Relaxed structures: Cd3ZnS2Te2

In Cd3ZnS2Te2 at 6 GPa, every Zn atom was replaced by Be, Mg, Sn or Hg. Each began in the structure of Cd3ZnS2Te2, and the atoms and the lattice relaxed at 6 GPa within its symmetry.

Cd3ZnS2Te2 (P3m1), at 6 GPa, relaxed in LDA+SOC (our DFT code):
{"group": "P3m1", "cell": {"a": 4.086, "c": 13.558}, "sites": [["Cd", "1a", 0, 0, 0.7677], ["Cd", "1c", "2/3", "1/3", 0.4796], ["Cd", "1c", "2/3", "1/3", 0.9976], ["S", "1a", 0, 0, 0.4276], ["S", "1a", 0, 0, 0.9453], ["Te", "1c", "2/3", "1/3", 0.1965], ["Te", "1c", "2/3", "1/3", 0.6778], ["Zn", "1a", 0, 0, 0.2619]]}

Cd3ZnS2Te2 (P3m1), at 6 GPa, relaxed in LDA (CP2K):
{"group": "P3m1", "cell": {"a": 4.114, "c": 13.62}, "sites": [["Cd", "1a", 0, 0, 0.767], ["Cd", "1c", "2/3", "1/3", 0.48], ["Cd", "1c", "2/3", "1/3", 0.9982], ["S", "1a", 0, 0, 0.4269], ["S", "1a", 0, 0, 0.9453], ["Te", "1c", "2/3", "1/3", 0.197], ["Te", "1c", "2/3", "1/3", 0.678], ["Zn", "1a", 0, 0, 0.2615]]}

Cd3BeS2Te2 (P3m1), at 6 GPa, relaxed in HSE06 (our DFT code):
{"group": "P3m1", "cell": {"a": 4.063, "c": 13.726}, "sites": [["Be", "1a", 0, 0, 0.2632], ["Cd", "1a", 0, 0, 0.7688], ["Cd", "1c", "2/3", "1/3", 0.0087], ["Cd", "1c", "2/3", "1/3", 0.4747], ["S", "1a", 0, 0, 0.4121], ["S", "1a", 0, 0, 0.9464], ["Te", "1c", "2/3", "1/3", 0.2077], ["Te", "1c", "2/3", "1/3", 0.6723]]}

Cd3BeS2Te2 (P3m1), at 6 GPa, relaxed in PBEsol (VASP):
{"group": "P3m1", "cell": {"a": 4.029, "c": 13.642}, "sites": [["Be", "1a", 0, 0, 0.2624], ["Cd", "1a", 0, 0, 0.7694], ["Cd", "1c", "2/3", "1/3", 0.0089], ["Cd", "1c", "2/3", "1/3", 0.4751], ["S", "1a", 0, 0, 0.412], ["S", "1a", 0, 0, 0.9466], ["Te", "1c", "2/3", "1/3", 0.2075], ["Te", "1c", "2/3", "1/3", 0.6721]]}

Cd3BeS2Te2 (P3m1), at 6 GPa, relaxed in r2SCAN (our DFT code):
{"group": "P3m1", "cell": {"a": 4.065, "c": 13.736}, "sites": [["Be", "1a", 0, 0, 0.2634], ["Cd", "1a", 0, 0, 0.769], ["Cd", "1c", "2/3", "1/3", 0.0085], ["Cd", "1c", "2/3", "1/3", 0.475], ["S", "1a", 0, 0, 0.4123], ["S", "1a", 0, 0, 0.9463], ["Te", "1c", "2/3", "1/3", 0.2072], ["Te", "1c", "2/3", "1/3", 0.6723]]}

Cd3MgS2Te2 (P3m1), at 6 GPa, relaxed in HSE06 (our DFT code):
{"group": "P3m1", "cell": {"a": 4.222, "c": 13.86}, "sites": [["Cd", "1a", 0, 0, 0.7653], ["Cd", "1c", "2/3", "1/3", 0.4834], ["Cd", "1c", "2/3", "1/3", 0.9911], ["Mg", "1a", 0, 0, 0.2649], ["S", "1a", 0, 0, 0.4358], ["S", "1a", 0, 0, 0.943], ["Te", "1c", "2/3", "1/3", 0.1891], ["Te", "1c", "2/3", "1/3", 0.6814]]}

Cd3MgS2Te2 (P3m1), at 6 GPa, relaxed in PBEsol (VASP):
{"group": "P3m1", "cell": {"a": 4.188, "c": 13.773}, "sites": [["Cd", "1a", 0, 0, 0.7655], ["Cd", "1c", "2/3", "1/3", 0.4837], ["Cd", "1c", "2/3", "1/3", 0.9902], ["Mg", "1a", 0, 0, 0.2656], ["S", "1a", 0, 0, 0.4371], ["S", "1a", 0, 0, 0.943], ["Te", "1c", "2/3", "1/3", 0.1877], ["Te", "1c", "2/3", "1/3", 0.6812]]}

Cd3MgS2Te2 (P3m1), at 6 GPa, relaxed in r2SCAN (our DFT code):
{"group": "P3m1", "cell": {"a": 4.223, "c": 13.844}, "sites": [["Cd", "1a", 0, 0, 0.7655], ["Cd", "1c", "2/3", "1/3", 0.4833], ["Cd", "1c", "2/3", "1/3", 0.9908], ["Mg", "1a", 0, 0, 0.2648], ["S", "1a", 0, 0, 0.4358], ["S", "1a", 0, 0, 0.9433], ["Te", "1c", "2/3", "1/3", 0.1891], ["Te", "1c", "2/3", "1/3", 0.6814]]}

Cd3SnS2Te2 (P3m1), at 6 GPa, relaxed in HSE06 (our DFT code):
{"group": "P3m1", "cell": {"a": 4.143, "c": 15.221}, "sites": [["Cd", "1a", 0, 0, 0.7678], ["Cd", "1c", "2/3", "1/3", 0.5063], ["Cd", "1c", "2/3", "1/3", 0.9747], ["S", "1a", 0, 0, 0.4582], ["S", "1a", 0, 0, 0.9311], ["Sn", "1a", 0, 0, 0.27], ["Te", "1c", "2/3", "1/3", 0.1581], ["Te", "1c", "2/3", "1/3", 0.6879]]}

Cd3SnS2Te2 (P3m1), at 6 GPa, relaxed in PBEsol (VASP):
{"group": "P3m1", "cell": {"a": 4.088, "c": 15.17}, "sites": [["Cd", "1a", 0, 0, 0.7686], ["Cd", "1c", "2/3", "1/3", 0.506], ["Cd", "1c", "2/3", "1/3", 0.9766], ["S", "1a", 0, 0, 0.4566], ["S", "1a", 0, 0, 0.9303], ["Sn", "1a", 0, 0, 0.2719], ["Te", "1c", "2/3", "1/3", 0.1579], ["Te", "1c", "2/3", "1/3", 0.6861]]}

Cd3HgS2Te2 (P3m1), at 6 GPa, relaxed in HSE06 (our DFT code):
{"group": "P3m1", "cell": {"a": 4.247, "c": 13.996}, "sites": [["Cd", "1a", 0, 0, 0.765], ["Cd", "1c", "2/3", "1/3", 0.487], ["Cd", "1c", "2/3", "1/3", 0.9862], ["Hg", "1a", 0, 0, 0.2653], ["S", "1a", 0, 0, 0.4425], ["S", "1a", 0, 0, 0.9414], ["Te", "1c", "2/3", "1/3", 0.1829], ["Te", "1c", "2/3", "1/3", 0.6837]]}

Cd3HgS2Te2 (P3m1), at 6 GPa, relaxed in PBEsol (VASP):
{"group": "P3m1", "cell": {"a": 4.209, "c": 13.909}, "sites": [["Cd", "1a", 0, 0, 0.7655], ["Cd", "1c", "2/3", "1/3", 0.4872], ["Cd", "1c", "2/3", "1/3", 0.9851], ["Hg", "1a", 0, 0, 0.2662], ["S", "1a", 0, 0, 0.4433], ["S", "1a", 0, 0, 0.9417], ["Te", "1c", "2/3", "1/3", 0.1816], ["Te", "1c", "2/3", "1/3", 0.6833]]}

Cd3HgS2Te2 (P3m1), at 6 GPa, relaxed in r2SCAN (our DFT code):
{"group": "P3m1", "cell": {"a": 4.246, "c": 13.992}, "sites": [["Cd", "1a", 0, 0, 0.7651], ["Cd", "1c", "2/3", "1/3", 0.4868], ["Cd", "1c", "2/3", "1/3", 0.9855], ["Hg", "1a", 0, 0, 0.2659], ["S", "1a", 0, 0, 0.4433], ["S", "1a", 0, 0, 0.9415], ["Te", "1c", "2/3", "1/3", 0.1823], ["Te", "1c", "2/3", "1/3", 0.6835]]}

Cd3HgS2Te2 (P3m1), at 6 GPa, relaxed in LDA+SOC (our DFT code):
{"group": "P3m1", "cell": {"a": 4.157, "c": 13.781}, "sites": [["Cd", "1a", 0, 0, 0.7658], ["Cd", "1c", "2/3", "1/3", 0.4873], ["Cd", "1c", "2/3", "1/3", 0.9854], ["Hg", "1a", 0, 0, 0.2666], ["S", "1a", 0, 0, 0.4427], ["S", "1a", 0, 0, 0.9415], ["Te", "1c", "2/3", "1/3", 0.1817], ["Te", "1c", "2/3", "1/3", 0.683]]}

Cd3HgS2Te2 (P3m1), at 6 GPa, relaxed in LDA (CP2K):
{"group": "P3m1", "cell": {"a": 4.187, "c": 13.866}, "sites": [["Cd", "1a", 0, 0, 0.7652], ["Cd", "1c", "2/3", "1/3", 0.4876], ["Cd", "1c", "2/3", "1/3", 0.9858], ["Hg", "1a", 0, 0, 0.2666], ["S", "1a", 0, 0, 0.4428], ["S", "1a", 0, 0, 0.9412], ["Te", "1c", "2/3", "1/3", 0.1816], ["Te", "1c", "2/3", "1/3", 0.6831]]}
